Relaxed structures: Mg2SnGeO4

In Mg2SnGeO4, every Sn atom was replaced by Cd or Pb. Each began in the structure of Mg2SnGeO4, and the atoms and the lattice relaxed within its symmetry.

Mg2SnGeO4 (Cm), unstable to distortion according to a learned potential, relaxed in r2SCAN (VASP):
{"group": "Cm", "cell": {"a": 4.377, "b": 4.279, "c": 11.017, "beta": 90.44}, "sites": [["Ge", "2a", 0.3327, 0.5, 0.0143], ["Mg", "2a", 0.2213, 0.5, 0.2855], ["Mg", "2a", 0.2252, 0, 0.4685], ["O", "2a", 0.2233, 0, 0.2827], ["O", "2a", 0.226, 0.5, 0.4747], ["O", "2a", 0.2422, 0, 0.9607], ["O", "2a", 0.2509, 0.5, 0.8346], ["Sn", "2a", 0.2785, 0, 0.7621]]}

Mg2CdGeO4 (Cm), unstable to distortion according to a learned potential, relaxed in PBEsol (VASP):
{"group": "Cm", "cell": {"a": 4.344, "b": 4.244, "c": 10.962, "beta": 91.74}, "sites": [["Cd", "2a", 0.2599, 0, 0.7667], ["Ge", "2a", 0.3235, 0.5, 0.0127], ["Mg", "2a", 0.2194, 0.5, 0.2778], ["Mg", "2a", 0.2351, 0, 0.4682], ["O", "2a", 0.2223, 0, 0.2851], ["O", "2a", 0.2363, 0.5, 0.4819], ["O", "2a", 0.2428, 0, 0.9764], ["O", "2a", 0.2607, 0.5, 0.8142]]}

Mg2PbGeO4 (Cm), unstable to distortion according to a learned potential, relaxed in r2SCAN (VASP):
{"group": "Cm", "cell": {"a": 4.427, "b": 4.333, "c": 11.057, "beta": 90.75}, "sites": [["Ge", "2a", 0.3291, 0.5, 0.0154], ["Mg", "2a", 0.2289, 0.5, 0.281], ["Mg", "2a", 0.2362, 0, 0.4631], ["O", "2a", 0.2324, 0, 0.2832], ["O", "2a", 0.2353, 0, 0.968], ["O", "2a", 0.2375, 0.5, 0.4751], ["O", "2a", 0.2474, 0.5, 0.8389], ["Pb", "2a", 0.2532, 0, 0.7584]]}

Mg2PbGeO4 (Cm), unstable to distortion according to a learned potential, relaxed in PBEsol (VASP):
{"group": "Cm", "cell": {"a": 4.409, "b": 4.33, "c": 11.003, "beta": 91.2}, "sites": [["Ge", "2a", 0.3309, 0.5, 0.016], ["Mg", "2a", 0.2242, 0.5, 0.2804], ["Mg", "2a", 0.2351, 0, 0.4648], ["O", "2a", 0.2275, 0, 0.2824], ["O", "2a", 0.2363, 0.5, 0.4766], ["O", "2a", 0.2431, 0, 0.9684], ["O", "2a", 0.2503, 0.5, 0.8376], ["Pb", "2a", 0.2526, 0, 0.7569]]}
